Zr3Ti3MnCo2Pd3 (Cmm2)

Zr3Ti3MnCo2Pd3 was built from ZrTiCoPd (P4mm) by replacing 33.3% of the Co by Mn in an ordered pattern.

r2SCAN: meta-GGA DFT, gave the structure
HSE06: hybrid DFT, relaxed for itself
PBEsol: plane-wave DFT, relaxed for itself

Computing times, on virtual CPUs of a shared AMD EPYC server
Method | k-points | One run
r2SCAN | 8×8×5 | 2.8 min on 1 CPU
PBEsol | 8×8×5 | 1.7 min on 1 CPU
r2SCAN (second run) | 8×8×5 | 1.9 min on 1 CPU
HSE06 | 8×8×5 | 2 min on 12 CPUs
One run is the wall time to compute the 12-atom cell from scratch, at fixed geometry with those k-points, plus any analysis of its bands, orbitals and charges, which differs between methods.

The properties listed below are for a state with no moment on Co or Mn. The formation energy's elemental references include antiferromagnetic fcc Mn. HSE06 tends to make a metal's bands too wide and its moments too large, so a GGA is often nearer to measurement. The density of states is a broadened average over interpolated bands, and can be 20% or more from the value at the Fermi level itself.

Property | Method and value
Formation energy (eV/atom) | r2SCAN gives −0.396, HSE06 gives −0.294, PBEsol gives −0.473
Volume per atom (Å³) | r2SCAN gives 15.55, HSE06 gives 15.48, PBEsol gives 15.18
Bulk modulus (GPa) | PBEsol gives 168
Density of states within 0.4 eV of E_F (states/eV per atom) | r2SCAN gives 0.79, HSE06 gives 0.47, PBEsol gives 0.89
Shear modulus (GPa) | PBEsol gives 46
Debye temperature from elasticity (K) | PBEsol gives 320

It has no band gap in r2SCAN. It has none in HSE06 either. The machine-learned potential SevenNet-l3i5 disagrees on the shear modulus, giving 25 GPa.

At 0 K, r2SCAN finds no imaginary vibration at the zone centre.

data_Zr3Ti3MnCo2Pd3
_symmetry_space_group_name_H-M 'Cmm2'
_symmetry_Int_Tables_number 35
_cell_length_a 4.195
_cell_length_b 12.584
_cell_length_c 7.071
_cell_angle_alpha 90
_cell_angle_beta 90
_cell_angle_gamma 90
loop_
_atom_site_label
_atom_site_fract_x
_atom_site_fract_y
_atom_site_fract_z
Ti1 0 0 0.4558
Ti2 0 0.3346 0.4598
Mn1 0 0.5 0.2599
Co1 0 0.1691 0.2724
Zr1 0 0 0.004
Zr2 0 0.3342 0.0041
Pd1 0 0.5 0.6927
Pd2 0 0.1663 0.6991